Trigonal Cs4HgP2 from first principles

Cs4HgP2 was derived from K4HgP2 (R-3m) by replacing K by Cs.

How was it computed?
The geometry is from PBEsol (VASP, 450 eV cutoff) under symmetry constraints. Single-point runs followed with the hybrid PBE0@PBE (GPAW). Values from the machine-learned potential PET-OMAD-S follow a separate relaxation.

Computing times, on virtual CPUs of a shared Intel Xeon server
Method | k-points | One run
PBEsol (VASP) | 5×5×5 | not given
r2SCAN (GPAW) | 5×5×5 | 14 min on 2 CPUs
PBE0@PBE (GPAW) | 3×3×3 | 3.1 min on 4 CPUs
PET-OMAD-S | n/a | under 1 s on 1 CPU
One run is the wall time to compute the 7-atom cell from scratch, at fixed geometry with those k-points, plus any analysis of its bands, orbitals and charges, which differs between methods.

The PBE0@PBE k-mesh misses a band edge, which was reached by a step of 0.10 eV along the PBEsol bands. Spin-orbit coupling is left out of the properties listed below, though the crystal holds Hg. The formation energy's elemental references include orthorhombic P.

What does the calculation predict?
Band gap (eV): PBEsol gives 0.80, PBE0@PBE gives 2.15
Formation energy (eV/atom): PBEsol gives −0.381, PET-OMAD-S gives −0.389
Volume per atom (Å³): PBEsol gives 43.12, PET-OMAD-S gives 42.89
Bulk modulus (GPa): PBEsol gives 14, PET-OMAD-S gives 15
Harmonic-mean electron mass (m_e): PBEsol gives 0.304
Harmonic-mean hole mass (m_e): PBEsol gives 1.06

In PBEsol the gap is indirect; the valence edge is mainly P p.

What is known of its stability?
At 0 K, PBEsol finds no imaginary vibration at the zone centre.

Where are the atoms?
data_Cs4HgP2
_symmetry_space_group_name_H-M 'R-3m'
_symmetry_Int_Tables_number 166
_cell_length_a 6.113
_cell_length_b 6.113
_cell_length_c 27.984
_cell_angle_alpha 90
_cell_angle_beta 90
_cell_angle_gamma 120
loop_
_atom_site_label
_atom_site_fract_x
_atom_site_fract_y
_atom_site_fract_z
P1 0 0 0.0855
Cs1 0 0 0.2079
Cs2 0 0 0.3839
Hg1 0 0 0